Relaxed structures: Fe2Co3

One point defect at a time was put into Fe2Co3: Co vacancy (8-fold site); Co vacancy (14-fold site); Fe-on-Co antisite (14-fold site). The perfect cell has 25 atoms. Its lattice was held, and the atoms relaxed.

A neutral Co vacancy (8-fold site) in Fe2Co3 (I4/mmm), 25-atom cell, spin-polarized, relaxed in PBE (VASP):
{"group": "I4/m", "cell": {"a": 6.332, "c": 14.172}, "sites": [["Co", "4e", 0, 0, 0.2003], ["Co", "8h", 0.095, 0.6994, 0.5], ["Co", "16i", 0.098, 0.6975, 0.3034], ["Fe", "4e", 0, 0, 0.3988], ["Fe", "16i", 0.0984, 0.7096, 0.0983]]}

A neutral Co vacancy (14-fold site) in Fe2Co3 (I4/mmm), 25-atom cell, spin-polarized, relaxed in PBE (VASP):
{"group": "I4", "cell": {"a": 6.332, "c": 14.172}, "sites": [["Co", "2a", 0, 0, 0.6016], ["Co", "2a", 0, 0, 0.7988], ["Co", "8c", 0.0958, 0.6989, 0.9016], ["Co", "8c", 0.099, 0.6985, 0.0989], ["Co", "8c", 0.0998, 0.7067, 0.3003], ["Fe", "2a", 0, 0, 0.1999], ["Fe", "2a", 0, 0, 0.9991], ["Fe", "8c", 0.0977, 0.7094, 0.4962], ["Fe", "8c", 0.0986, 0.6973, 0.7027]]}

A neutral Fe-on-Co antisite (14-fold site) in Fe2Co3 (I4/mmm), 25-atom cell, spin-polarized, relaxed in PBE (VASP):
{"group": "I4", "cell": {"a": 6.332, "c": 14.172}, "sites": [["Co", "2a", 0, 0, 0.5999], ["Co", "2a", 0, 0, 0.7976], ["Co", "8c", 0.0991, 0.7004, 0.9026], ["Co", "8c", 0.0994, 0.7004, 0.2982], ["Co", "8c", 0.1, 0.6997, 0.1002], ["Fe", "2a", 0, 0, 0.2001], ["Fe", "2a", 0, 0, 0.3987], ["Fe", "2a", 0, 0, 0.9988], ["Fe", "8c", 0.1001, 0.7001, 0.499], ["Fe", "8c", 0.1008, 0.7004, 0.7013]]}
